Trigonal ZnSnSe3 from first principles

This crystal was derived from ZnSnO3 (R-3) by replacing O by Se.

Structure relaxed by r2SCAN in our DFT code. Also run on that structure: the hybrid HSE06 (our DFT code). Relaxed separately: PBEsol (our DFT code) and the machine-learned potential SevenNet-0.

Computing times, on virtual CPUs of a shared AMD EPYC server
Method | k-points | One run
r2SCAN (our DFT code) | 5×5×5 | 1.8 min on 1 CPU
PBEsol (our DFT code) | 5×5×5 | 33 s on 1 CPU
r2SCAN (our DFT code, second run) | 5×5×5 | 42 s on 1 CPU
TASK (VASP) | 5×5×5 | not given
HISS (our DFT code) | 3×3×3 | 48 s on 2 CPUs
HSE06 (our DFT code) | 3×3×3 | 48 s on 2 CPUs
SevenNet-0 | n/a | under 1 s on 1 CPU
One run is the wall time to compute the 10-atom cell from scratch, at fixed geometry with those k-points, plus any analysis of its bands, orbitals and charges, which differs between methods.

An atom moved by 1.1 Å as the cell relaxed, so its bonds may not be those that it was built with.

Property | Method and value
Band gap (eV) | r2SCAN gives 0.77, HSE06 gives 1.14, PBEsol gives 0.27
Formation energy (eV/atom) | r2SCAN gives −0.497, PBEsol gives −0.385, SevenNet-0 gives −0.420
Volume per atom (Å³) | r2SCAN gives 25.75, PBEsol gives 24.45, SevenNet-0 gives 27.95
Bulk modulus (GPa) | PBEsol gives 32, SevenNet-0 gives 17
Harmonic-mean electron mass (m_e) | r2SCAN gives 0.107
Harmonic-mean hole mass (m_e) | r2SCAN gives 0.41
Shear modulus (GPa) | PBEsol gives 14, SevenNet-0 gives 8
Highest TO phonon at Γ (cm⁻¹) | r2SCAN gives 244, PBEsol gives 242, SevenNet-0 gives 205

In r2SCAN the gap is indirect; the valence edge is mainly Se p. The hybrid HISS in our DFT code disagrees on the band gap, giving 1.43 eV.

At 0 K, r2SCAN finds no imaginary vibration at the zone centre.

data_ZnSnSe3
_symmetry_space_group_name_H-M 'R-3'
_symmetry_Int_Tables_number 148
_cell_length_a 6.692
_cell_length_b 6.692
_cell_length_c 19.92
_cell_angle_alpha 90
_cell_angle_beta 90
_cell_angle_gamma 120
loop_
_atom_site_label
_atom_site_fract_x
_atom_site_fract_y
_atom_site_fract_z
Se1 0.0211 0.3297 0.2507
Zn1 0 0 0.0764
Sn1 0 0 0.3346

Zn has 3 Se at 2.39 Å; Sn has 6 Se at 2.71 Å.